Relaxed structures: CaPbF4

Films of CaPbF4 with (010) faces were cut to different thicknesses. Each has the bulk's composition, and bare surfaces. Indices refer to the conventional cell of the ordered crystal (P21/m). The in-plane lattice was held at the bulk's, and all atoms relaxed.

The (010) surface of CaPbF4 (P21/m), 3.8 Å film, relaxed in PBEsol (Quantum ESPRESSO):
12
Lattice="7.2731 0.0022 0 -0.4419 6.1884 0 0 0 14.8806" pbc="T T F"
F 4.056 2.713 6.2
F 1.017 2.949 6.586
F 6.158 5.295 6.586
Pb 6.273 1.583 6.717
F 2.197 5.629 6.795
Ca 4.175 4.591 7.387
Ca 2.656 1.6 7.494
F 4.634 0.561 8.085
Pb 0.558 4.608 8.164
F 0.673 0.895 8.294
F 5.814 3.242 8.294
F 2.775 3.478 8.68

The (010) surface of CaPbF4 (P21/m), 5.6 Å film, relaxed in PBEsol (Quantum ESPRESSO):
18
Lattice="7.2731 0.0022 0 -0.4419 6.1884 0 0 0 16.7612" pbc="T T F"
F 5.764 5.458 6.005
F 4.155 2.498 6.314
Pb 6.395 1.607 6.512
Ca 3.866 4.679 6.594
F 1.211 2.811 6.844
F 2.091 5.959 6.876
F 4.819 0.25 8.381
F 0.303 0.799 8.381
Ca 2.746 1.551 8.381
F 5.898 3.048 8.381
F 3.057 3.82 8.381
Pb 0.643 4.572 8.381
F 1.211 2.811 9.917
F 2.091 5.959 9.885
Pb 6.395 1.607 10.249
Ca 3.866 4.679 10.168
F 4.155 2.498 10.447
F 5.764 5.458 10.756

The (010) surface of CaPbF4 (P21/m), 7.5 Å film, relaxed in PBEsol (Quantum ESPRESSO):
24
Lattice="7.2731 0.0022 0 -0.4419 6.1884 0 0 0 18.6418" pbc="T T F"
Pb 6.585 1.837 6.341
F 0.964 3.411 6.29
F 4.104 2.43 6.39
F 6.047 5.545 6.357
F 2.356 5.925 6.809
Ca 4.148 4.598 6.969
F 0.729 1.225 8.054
F 5.875 3.258 8.051
Pb 0.533 4.843 8.063
Ca 3.059 1.497 8.187
F 2.771 3.792 8.514
F 4.384 6.154 8.645
F 2.447 0.037 9.997
F 4.06 2.398 10.128
Ca 3.773 4.694 10.454
Pb 6.298 1.347 10.579
F 0.956 2.933 10.591
F 6.102 4.966 10.588
Ca 2.684 1.592 11.673
F 4.475 0.265 11.833
F 0.785 0.645 12.285
F 2.727 3.76 12.252
Pb 0.246 4.354 12.301
F 5.867 2.779 12.352
